Relaxed structures: Pb2ZrTiO6

In Pb2ZrTiO6, a fraction x of the Zr atoms was replaced by Hf. Every composition used one cell of 20 atoms with 2 of these sites, and the atoms and the lattice relaxed.

Pb4HfZrTi2O12 (I4mm), relaxed in PBEsol (VASP) (doubtful):
{"group": "I4mm", "cell": {"a": 5.653, "c": 16.652}, "sites": [["Hf", "2a", 0, 0, 0.1077], ["O", "2a", 0, 0, 0.2506], ["O", "2a", 0, 0, 0.4881], ["O", "2a", 0, 0, 0.7514], ["O", "2a", 0, 0, 0.9897], ["O", "8c", 0.249, 0.249, 0.1326], ["O", "8c", 0.2499, 0.2499, 0.3719], ["Pb", "4b", 0, 0.5, 0.2277], ["Pb", "4b", 0, 0.5, 0.463], ["Ti", "2a", 0, 0, 0.358], ["Ti", "2a", 0, 0, 0.8585], ["Zr", "2a", 0, 0, 0.6067]]}
